Relaxed structures: HfSnS4

Films of HfSnS4 with (100) faces were cut to different thicknesses. Each has the bulk's composition, and bare surfaces. Indices refer to the conventional cell of the ordered crystal (P21). The in-plane lattice was held at the bulk's, and all atoms relaxed.

The (100) surface of HfSnS4 (P21), 6.2 Å film, relaxed in PBEsol (VASP):
12
Lattice="6.0558 0 0 0 6.756 0 0 0 18.7338" pbc="T T F"
S 1.148 4.907 6.574
S 1.796 1.762 6.653
Sn 1.022 0.016 8.03
Hf 2.046 3.496 8.335
S 4.429 3.744 8.443
S 4.698 0.415 8.676
S 1.671 5.525 10.058
S 1.401 2.196 10.291
Hf 5.074 2.444 10.399
Sn 4.05 5.923 10.704
S 4.824 4.178 12.081
S 4.176 1.033 12.16

The (100) surface of HfSnS4 (P21), 12.4 Å film, relaxed in PBEsol (VASP):
24
Lattice="6.0558 0 0 0 6.756 0 0 0 24.9457" pbc="T T F"
S 1.661 2.204 6.483
S 1.381 5.444 6.559
Sn 0.866 0.492 8.061
Hf 2.335 3.83 8.122
S 4.687 4.201 8.638
S 4.654 0.993 9.097
S 1.694 2.079 9.894
S 1.402 5.38 9.93
Hf 5.537 3.021 10.62
Sn 3.35 6.553 11.003
S 4.535 4.779 12.114
S 4.233 1.701 12.288
S 1.205 3.422 12.658
S 1.507 0.345 12.832
Sn 0.322 5.327 13.943
Hf 2.509 2.102 14.326
S 4.43 6.5 15.015
S 4.722 3.045 15.051
S 1.626 4.13 15.849
S 1.659 0.922 16.308
Hf 5.363 1.293 16.824
Sn 3.894 4.631 16.884
S 4.409 6.436 18.386
S 4.689 2.92 18.462

The (100) surface of HfSnS4 (P21), 18.6 Å film, relaxed in PBEsol (VASP):
36
Lattice="6.0558 0 0 0 6.756 0 0 0 31.1576" pbc="T T F"
S 1.592 2.228 6.493
S 1.422 5.466 6.571
Sn 0.83 0.499 8.062
Hf 2.32 3.826 8.135
S 4.67 4.224 8.655
S 4.641 1.034 9.091
S 1.707 2.042 9.912
S 1.345 5.346 9.935
Hf 5.59 3.074 10.632
Sn 3.282 6.581 11
S 4.534 4.837 12.126
S 4.33 1.687 12.265
S 1.199 3.442 12.679
S 1.677 0.247 12.981
Sn 0.2 5.315 14.032
Hf 2.72 2.203 14.217
S 4.744 3.33 15.083
S 4.671 0.142 15.329
S 1.643 4.165 15.829
S 1.716 0.977 16.075
Hf 5.748 2.104 16.94
Sn 3.228 5.749 17.126
S 4.704 4.06 18.176
S 4.227 0.865 18.479
S 1.302 2.62 18.893
S 1.506 6.226 19.032
Sn 0.254 4.482 20.158
Hf 2.562 1.233 20.526
S 4.735 2.265 21.246
S 4.373 5.717 21.222
S 1.613 3.273 22.067
S 1.642 0.083 22.502
Hf 5.348 0.481 23.022
Sn 3.858 3.809 23.096
S 4.45 5.597 24.587
S 4.62 2.079 24.665
